Trigonal Al2InGa3PAs5 from first principles

Al2InGa3PAs5 was built from In3Ga3PAs5 (R3; itself made from InAs by substitution) by replacing 66.7% of the In by Al in an ordered pattern.

HSE06: hybrid DFT (VASP), gave the structure
r2SCAN: meta-GGA DFT (VASP), relaxed for itself
PBEsol: plane-wave DFT (VASP), relaxed for itself

Computing times, on virtual CPUs of a shared Intel Xeon server
Method | k-points | One run
HSE06 (VASP) | 2×2×2 | 4.8 min on 4 CPUs
PBEsol (VASP) | 5×5×5 | 3.8 min on 1 CPU
r2SCAN (VASP) | 5×5×5 | 4.5 min on 2 CPUs
r2SCANh (VASP) | 3×3×3 | 4.4 min on 12 CPUs
One run is the wall time to compute the 12-atom cell from scratch, at fixed geometry with those k-points, plus any analysis of its bands, orbitals and charges, which differs between methods. Semilocal runs correct the energies, forces and stresses of HSE06 (VASP) for a coarse k-mesh, and a single run's time leaves them out.

In a related crystal, the band gap still moved on a denser k-mesh. The formation energy's elemental references include orthorhombic P. Optical values are for the mean permittivity over polarisations, from direct transitions, broadened by 0.1 eV or more, and lack excitons, local fields and phonons. They have a k-mesh of their own (8×8×8), which can leave them a few per cent off. For HSE06 they come from its own bands, often on a coarser mesh. The onset of absorption is not the band gap. In tests on known crystals, it was typically 23% too low in PBEsol and 8% too low in r2SCAN, but 9% too high with the hybrid HSE06. In tests on transparent crystals, the index at 589 nm was typically 11% too high in PBEsol and 6% too high in r2SCAN, and 3 or 4% off with the hybrid HSE06. The HSE06 k-mesh is coarse, which can put its gap about 0.1 eV off.

The crystal is trigonal (R3). Its primitive cell in POSCAR format:
Al2InGa3PAs5
1.0
-6.6314 3.4844 2.0117
-6.6314 0 -4.0235
-6.6314 -3.4844 2.0117
P Ga As Al In
1 3 5 2 1
Direct
0.9599 0.9599 0.9599
0.6749 0.994 0.3299
0.994 0.3299 0.6749
0.3299 0.6749 0.994
0.776 0.1182 0.4759
0.2981 0.2981 0.2981
0.1182 0.4759 0.776
0.6215 0.6215 0.6215
0.4759 0.776 0.1182
0.8381 0.8381 0.8381
0.497 0.497 0.497
0.1677 0.1677 0.1677

In has 4 As at 2.59 Å; Ga has 3 As at 2.47 to 2.48 and 1 P at 2.42 Å.

Property | HSE06 | r2SCAN | PBEsol
Band gap (eV) | 1.40 | 0.98 | 0.50
Formation energy (eV/atom) | −0.492 | −0.487 | −0.325
Volume per atom (Å³) | 23.24 | 23.22 | 23.13
Onset of strong absorption (10 per μm), in eV | 2.87 | 2.46 | 2.02
Reflectance at 589 nm (%) | 28.8 | 33.2 | 38.4
Refractive index at 589 nm | 3.32 | 3.71 | 4.18

In HSE06 the gap is direct; the valence edge is mainly As p; the conduction edge is mainly Ga s and As s.